Relaxed structures: ScTi2Fe3

In ScTi2Fe3, one Ti atom in 8 was replaced by V, Ta or W. All runs used one cell of 24 atoms, in which the atoms and the lattice relaxed.

ScTi2Fe3 (P4/mmm), relaxed in r2SCAN+rVV10:
{"group": "P4/mmm", "cell": {"a": 2.967, "c": 9.007}, "sites": [["Fe", "1d", 0.5, 0.5, 0.5], ["Fe", "2h", 0.5, 0.5, 0.1843], ["Sc", "1a", 0, 0, 0], ["Ti", "2g", 0, 0, 0.336]]}

ScTi2Fe3 (P4/mmm), relaxed in HSE06:
{"group": "P4/mmm", "cell": {"a": 2.972, "c": 9.023}, "sites": [["Fe", "1d", 0.5, 0.5, 0.5], ["Fe", "2h", 0.5, 0.5, 0.1848], ["Sc", "1a", 0, 0, 0], ["Ti", "2g", 0, 0, 0.3358]]}

V substituting for Ti in ScTi2Fe3 (P4/mmm), 1 in 8, relaxed in r2SCAN:
{"group": "I4mm", "cell": {"a": 5.931, "c": 18.06}, "sites": [["Fe", "8c", 0.2455, 0.2455, 0.0938], ["Fe", "8c", 0.2466, 0.2466, 0.2488], ["Fe", "8c", 0.2499, 0.2499, 0.9074], ["Sc", "2a", 0, 0, 0.4999], ["Sc", "2a", 0, 0, 0.9998], ["Sc", "4b", 0, 0.5, 0.5], ["Ti", "2a", 0, 0, 0.3314], ["Ti", "2a", 0, 0, 0.6682], ["Ti", "2a", 0, 0, 0.8321], ["Ti", "4b", 0, 0.5, 0.1685], ["Ti", "4b", 0, 0.5, 0.3322], ["V", "2a", 0, 0, 0.1674]]}

V substituting for Ti in ScTi2Fe3 (P4/mmm), 1 in 8, relaxed in PBEsol:
{"group": "I4mm", "cell": {"a": 5.886, "c": 17.916}, "sites": [["Fe", "8c", 0.2457, 0.2457, 0.0935], ["Fe", "8c", 0.2467, 0.2467, 0.2489], ["Fe", "8c", 0.2499, 0.2499, 0.9076], ["Sc", "2a", 0, 0, 0.4999], ["Sc", "2a", 0, 0, 0.9999], ["Sc", "4b", 0, 0.5, 0.4999], ["Ti", "2a", 0, 0, 0.3313], ["Ti", "2a", 0, 0, 0.6684], ["Ti", "2a", 0, 0, 0.8322], ["Ti", "4b", 0, 0.5, 0.1684], ["Ti", "4b", 0, 0.5, 0.3322], ["V", "2a", 0, 0, 0.1673]]}

V substituting for Ti in ScTi2Fe3 (P4/mmm), 1 in 8, relaxed in r2SCAN+rVV10:
{"group": "I4mm", "cell": {"a": 5.914, "c": 18.003}, "sites": [["Fe", "8c", 0.2456, 0.2456, 0.0936], ["Fe", "8c", 0.2466, 0.2466, 0.2488], ["Fe", "8c", 0.2499, 0.2499, 0.9075], ["Sc", "2a", 0, 0, 0.4999], ["Sc", "2a", 0, 0, 0.9998], ["Sc", "4b", 0, 0.5, 0.4999], ["Ti", "2a", 0, 0, 0.3315], ["Ti", "2a", 0, 0, 0.6682], ["Ti", "2a", 0, 0, 0.8321], ["Ti", "4b", 0, 0.5, 0.1684], ["Ti", "4b", 0, 0.5, 0.3322], ["V", "2a", 0, 0, 0.1674]]}

V substituting for Ti in ScTi2Fe3 (P4/mmm), 1 in 8, relaxed in HSE06:
{"group": "I4mm", "cell": {"a": 5.925, "c": 18.023}, "sites": [["Fe", "8c", 0.2455, 0.2455, 0.0938], ["Fe", "8c", 0.2466, 0.2466, 0.2487], ["Fe", "8c", 0.2499, 0.2499, 0.9074], ["Sc", "2a", 0, 0, 0.5001], ["Sc", "2a", 0, 0, 0.9995], ["Sc", "4b", 0, 0.5, 0.5], ["Ti", "2a", 0, 0, 0.3318], ["Ti", "2a", 0, 0, 0.6679], ["Ti", "2a", 0, 0, 0.8319], ["Ti", "4b", 0, 0.5, 0.1685], ["Ti", "4b", 0, 0.5, 0.3324], ["V", "2a", 0, 0, 0.1671]]}

Ta substituting for Ti in ScTi2Fe3 (P4/mmm), 1 in 8, relaxed in r2SCAN:
{"group": "I4mm", "cell": {"a": 5.969, "c": 18.138}, "sites": [["Fe", "8c", 0.2495, 0.2495, 0.5921], ["Fe", "8c", 0.2496, 0.2496, 0.7501], ["Fe", "8c", 0.25, 0.25, 0.4075], ["Sc", "2a", 0, 0, 0.4998], ["Sc", "2a", 0, 0, 0.9988], ["Sc", "4b", 0, 0.5, 0.4995], ["Ta", "2a", 0, 0, 0.1683], ["Ti", "2a", 0, 0, 0.3335], ["Ti", "2a", 0, 0, 0.6682], ["Ti", "2a", 0, 0, 0.8324], ["Ti", "4b", 0, 0.5, 0.168], ["Ti", "4b", 0, 0.5, 0.3326]]}

Ta substituting for Ti in ScTi2Fe3 (P4/mmm), 1 in 8, relaxed in PBEsol:
{"group": "I4mm", "cell": {"a": 5.924, "c": 17.99}, "sites": [["Fe", "8c", 0.2492, 0.2492, 0.5918], ["Fe", "8c", 0.2492, 0.2492, 0.7502], ["Fe", "8c", 0.25, 0.25, 0.4077], ["Sc", "2a", 0, 0, 0.4998], ["Sc", "2a", 0, 0, 0.9988], ["Sc", "4b", 0, 0.5, 0.4995], ["Ta", "2a", 0, 0, 0.1683], ["Ti", "2a", 0, 0, 0.3336], ["Ti", "2a", 0, 0, 0.6682], ["Ti", "2a", 0, 0, 0.8324], ["Ti", "4b", 0, 0.5, 0.168], ["Ti", "4b", 0, 0.5, 0.3326]]}

Ta substituting for Ti in ScTi2Fe3 (P4/mmm), 1 in 8, relaxed in r2SCAN+rVV10:
{"group": "I4mm", "cell": {"a": 5.953, "c": 18.08}, "sites": [["Fe", "8c", 0.2495, 0.2495, 0.592], ["Fe", "8c", 0.2496, 0.2496, 0.7501], ["Fe", "8c", 0.25, 0.25, 0.4076], ["Sc", "2a", 0, 0, 0.4998], ["Sc", "2a", 0, 0, 0.9988], ["Sc", "4b", 0, 0.5, 0.4995], ["Ta", "2a", 0, 0, 0.1682], ["Ti", "2a", 0, 0, 0.3336], ["Ti", "2a", 0, 0, 0.6681], ["Ti", "2a", 0, 0, 0.8324], ["Ti", "4b", 0, 0.5, 0.168], ["Ti", "4b", 0, 0.5, 0.3326]]}

Ta substituting for Ti in ScTi2Fe3 (P4/mmm), 1 in 8, relaxed in HSE06:
{"group": "I4mm", "cell": {"a": 5.965, "c": 18.111}, "sites": [["Fe", "8c", 0.2496, 0.2496, 0.5922], ["Fe", "8c", 0.2497, 0.2497, 0.75], ["Fe", "8c", 0.2499, 0.2499, 0.4075], ["Sc", "2a", 0, 0, 0.4999], ["Sc", "2a", 0, 0, 0.9985], ["Sc", "4b", 0, 0.5, 0.4995], ["Ta", "2a", 0, 0, 0.1681], ["Ti", "2a", 0, 0, 0.3338], ["Ti", "2a", 0, 0, 0.6681], ["Ti", "2a", 0, 0, 0.8324], ["Ti", "4b", 0, 0.5, 0.1679], ["Ti", "4b", 0, 0.5, 0.3327]]}

W substituting for Ti in ScTi2Fe3 (P4/mmm), 1 in 8, relaxed in r2SCAN:
{"group": "I4mm", "cell": {"a": 5.957, "c": 18.125}, "sites": [["Fe", "8c", 0.2473, 0.2473, 0.0933], ["Fe", "8c", 0.2476, 0.2476, 0.2491], ["Fe", "8c", 0.2499, 0.2499, 0.9072], ["Sc", "2a", 0, 0, 0.4996], ["Sc", "2a", 0, 0, 0.9987], ["Sc", "4b", 0, 0.5, 0.4993], ["Ti", "2a", 0, 0, 0.3332], ["Ti", "2a", 0, 0, 0.6685], ["Ti", "2a", 0, 0, 0.8327], ["Ti", "4b", 0, 0.5, 0.1684], ["Ti", "4b", 0, 0.5, 0.3328], ["W", "2a", 0, 0, 0.1681]]}

W substituting for Ti in ScTi2Fe3 (P4/mmm), 1 in 8, relaxed in PBEsol:
{"group": "I4mm", "cell": {"a": 5.912, "c": 17.981}, "sites": [["Fe", "8c", 0.2479, 0.2479, 0.0928], ["Fe", "8c", 0.2481, 0.2481, 0.2493], ["Fe", "8c", 0.2499, 0.2499, 0.9074], ["Sc", "2a", 0, 0, 0.4995], ["Sc", "2a", 0, 0, 0.9989], ["Sc", "4b", 0, 0.5, 0.4993], ["Ti", "2a", 0, 0, 0.3332], ["Ti", "2a", 0, 0, 0.6685], ["Ti", "2a", 0, 0, 0.8329], ["Ti", "4b", 0, 0.5, 0.1683], ["Ti", "4b", 0, 0.5, 0.3328], ["W", "2a", 0, 0, 0.1681]]}

W substituting for Ti in ScTi2Fe3 (P4/mmm), 1 in 8, relaxed in r2SCAN+rVV10:
{"group": "I4mm", "cell": {"a": 5.94, "c": 18.071}, "sites": [["Fe", "8c", 0.2474, 0.2474, 0.0931], ["Fe", "8c", 0.2477, 0.2477, 0.2492], ["Fe", "8c", 0.2499, 0.2499, 0.9073], ["Sc", "2a", 0, 0, 0.4996], ["Sc", "2a", 0, 0, 0.9987], ["Sc", "4b", 0, 0.5, 0.4993], ["Ti", "2a", 0, 0, 0.3333], ["Ti", "2a", 0, 0, 0.6684], ["Ti", "2a", 0, 0, 0.8327], ["Ti", "4b", 0, 0.5, 0.1684], ["Ti", "4b", 0, 0.5, 0.3328], ["W", "2a", 0, 0, 0.168]]}

W substituting for Ti in ScTi2Fe3 (P4/mmm), 1 in 8, relaxed in HSE06:
{"group": "I4mm", "cell": {"a": 5.952, "c": 18.089}, "sites": [["Fe", "8c", 0.2471, 0.2471, 0.0934], ["Fe", "8c", 0.2475, 0.2475, 0.249], ["Fe", "8c", 0.2499, 0.2499, 0.9072], ["Sc", "2a", 0, 0, 0.4999], ["Sc", "2a", 0, 0, 0.9983], ["Sc", "4b", 0, 0.5, 0.4993], ["Ti", "2a", 0, 0, 0.3336], ["Ti", "2a", 0, 0, 0.6681], ["Ti", "2a", 0, 0, 0.8324], ["Ti", "4b", 0, 0.5, 0.1683], ["Ti", "4b", 0, 0.5, 0.3331], ["W", "2a", 0, 0, 0.1679]]}
